Computed properties of Zr2TaCN2 (I4/mmm)

This crystal was built from Zr2NbCN2 (I4/mmm; itself made from ZrN by substitution) by replacing Nb by Ta.

Method
We optimised the atoms and lattice with plane-wave PBEsol, keeping the symmetry. For comparison we relaxed it with the machine-learned potential MACE-MPA-0.

Computing times, on virtual CPUs of a shared Intel Xeon (Granite Rapids) server
Method | k-points | One run
PBEsol | 11×11×11 | 37 s on 1 CPU
r2SCAN | 11×11×11 | 28 s on 1 CPU
MACE-MPA-0 | n/a | under 1 s on 1 CPU
One run is the wall time to compute the 6-atom cell from scratch, at fixed geometry with those k-points, plus any analysis of its bands, orbitals and charges, which differs between methods.

The formation energy's elemental references include diamond-cubic C. The plasma energy is the unscreened one, from the bands' slopes on the Fermi surface, which was sampled on a fine grid of its own, and not on the k-mesh. It is not the plasmon's energy, which is shifted by transitions between bands. Among metals that have been measured, Drude fits to optical data mostly come within 10% of such values for simple and noble metals. They are up to about 40% lower for transition metals and their compounds, and lower still for strongly correlated ones. The mean over directions is a root mean square, and can be far from the value in any one direction: here the values in the basal plane and along c differ by a factor of up to 1.8. Spin-orbit coupling can matter with Ta: in tests on metals with 5d elements, it lowered the plasma energy by 5% typically and 17% at most. The resistivity is only the part that phonons cause in a perfect, ordered crystal, by the Boltzmann equation with harmonic phonons and no thermal expansion. In tests, half of 39 compounds measured 1.2 to 2 times PBEsol's, in part from their defects. A third measured more, carbides often several times as much, and a few somewhat less. Spin-orbit coupling is left out, and can matter with Ta: in tests with Ta, W, Re, Ir and Pt, leaving it out put the resistivity 4 to 36% low. The mean over directions is the inverse of the mean conductivity, and is near a polycrystal's value.

Structure
The crystal is tetragonal, I4/mmm (No. 139), with a = 3.188 Å, c = 13.609 Å. Its sites are C 2a (0, 0, 0); N 4e (0, 0, 0.3347); Zr 4e (0, 0, 0.1636); Ta 2b (0, 0, 1/2).

Properties
Method | Formation energy (eV/atom) | Volume per atom (Å³) | Resistivity from phonons at 300 K (mean over directions), in μΩ cm | Drude plasma energy (mean over directions), in eV
PBEsol | −1.475 | 11.53 | 16.3 | 7.21
MACE-MPA-0 | −1.363 | 11.83 | n/a | n/a

It has no band gap in PBEsol, and the states at the Fermi level are mainly Zr d and Ta d.

Stability
At 0 K, PBEsol finds no imaginary vibration in a supercell of 162 atoms.